Computed properties of Sr2GeS4 (Fddd)

Sr2GeS4 was modelled from Ca2GeS4 (Fddd) by replacing Ca by Sr.

HSE06: hybrid DFT (VASP), gave the structure
r2SCAN: meta-GGA DFT (VASP), relaxed for itself
PET-OMat-S: machine-learned potential, relaxed for itself
LMBJ: DFT with a model potential (VASP), at the HSE06 geometry

Computing times, on virtual CPUs of a shared Intel Xeon server
Method | k-points | One run
HSE06 (VASP) | 2×2×2 | 5.6 min on 16 CPUs
r2SCAN (VASP) | 4×4×4 | 4.2 min on 6 CPUs
LMBJ (VASP) | 4×4×4 | 11 min on 2 CPUs
r2SCAN0 (VASP) | 3×3×3 | 18 min on 16 CPUs
PET-OMat-S | n/a | under 1 s on 1 CPU
One run is the wall time to compute the 14-atom cell from scratch, at fixed geometry with those k-points, plus any analysis of its bands, orbitals and charges, which differs between methods. Semilocal runs correct the energies, forces and stresses of HSE06 (VASP) for a coarse k-mesh, and a single run's time leaves them out.

The formation energy's elemental references include the S8 molecule. LMBJ is a local form of the modified Becke-Johnson model potential for band gaps. The HSE06 k-mesh is coarse, which can put its gap about 0.05 eV off.

Orthorhombic, Fddd (No. 70, origin choice 1), with a = 7.818 Å, b = 12.551 Å, c = 15.955 Å
S 32h (0.337, 0.1101, 0.0732)
Sr 16f (0, 0.1946, 0)
Ge 8b (0, 0, 1/2)

Sr has 6 S at 2.98 to 3.07 Å; Ge has 4 S at 2.21 Å.

Property | Method and value
Band gap (eV) | HSE06 gives 3.36, r2SCAN gives 2.61, LMBJ gives 3.43
Formation energy (eV/atom) | HSE06 gives −1.512, r2SCAN gives −1.609, PET-OMat-S gives −1.403
Volume per atom (Å³) | HSE06 gives 27.96, r2SCAN gives 27.97, PET-OMat-S gives 28.46
Bulk modulus (GPa) | PET-OMat-S gives 36
Harmonic-mean electron mass (m_e) | r2SCAN gives 0.648, LMBJ gives 0.542
Harmonic-mean hole mass (m_e) | r2SCAN gives 0.91, LMBJ gives 1.15

In HSE06 the gap is indirect; the conduction edge is mainly Ge s, S p and Sr d. GLLB-SC in the program GPAW has no result, as it failed a test of convergence.

At 0 K, PET-OMat-S finds no imaginary vibration in a supercell of 56 atoms.